Computed properties of Y4SnSbSeS (P2/m)

This crystal was derived from Y4SnSbSe2 (P2/m) by replacing 50% of the Se by S in an ordered pattern.

Structure relaxed by r2SCAN in our DFT code. Relaxed separately: PBEsol (our DFT code), the machine-learned potential PET-OMat-S and vdW-DF2 (VASP).

Computing times, on virtual CPUs of a shared AMD EPYC server
Method | k-points | One run
r2SCAN (our DFT code) | 6×9×6 | 1.8 min on 1 CPU
PBEsol (our DFT code) | 6×9×6 | 67 s on 1 CPU
vdW-DF2 (VASP) | 6×9×6 | not given
r2SCAN+SOC (our DFT code) | 6×9×6 | 64 s on 4 CPUs
HSE06 (our DFT code) | 5×7×5 | 44 s on 6 CPUs
PET-OMat-S | n/a | under 1 s on 1 CPU
One run is the wall time to compute the 8-atom cell from scratch, at fixed geometry with those k-points, plus any analysis of its bands, orbitals and charges, which differs between methods.

The formation energy's elemental references include the S8 molecule. vdW-DF2 is the second nonlocal van der Waals functional, made for molecules. The density of states is a broadened average over interpolated bands, and can be 20% or more from the value at the Fermi level itself.

Property | Method and value
Formation energy (eV/atom) | r2SCAN gives −1.644, PBEsol gives −1.473, PET-OMat-S gives −1.409
Volume per atom (Å³) | r2SCAN gives 26.40, PBEsol gives 25.23, PET-OMat-S gives 26.36, vdW-DF2 gives 28.41
Bulk modulus (GPa) | r2SCAN gives 69, PBEsol gives 72, PET-OMat-S gives 64
Density of states within 0.4 eV of E_F (states/eV per atom) | r2SCAN gives 0.28, PBEsol gives 0.35, vdW-DF2 gives 0.34
Shear modulus (GPa) | r2SCAN gives 43, PBEsol gives 41, PET-OMat-S gives 35
Debye temperature from elasticity (K) | r2SCAN gives 309, PBEsol gives 298, PET-OMat-S gives 278

It has no band gap in r2SCAN, and the states at the Fermi level are mainly Y d. It has none in HSE06 either.

At 0 K, PBEsol finds no imaginary vibration at the zone centre.

data_Y4SnSbSeS
_symmetry_space_group_name_H-M 'P2/m'
_symmetry_Int_Tables_number 10
_cell_length_a 7.265
_cell_length_b 4.216
_cell_length_c 7.316
_cell_angle_alpha 90
_cell_angle_beta 109.51
_cell_angle_gamma 90
loop_
_atom_site_label
_atom_site_fract_x
_atom_site_fract_y
_atom_site_fract_z
S1 0.5 0.5 0
Se1 0.5 0 0.5
Y1 0.7383 0 0.2389
Y2 0.2582 0.5 0.246
Sn1 0 0 0
Sb1 0 0.5 0.5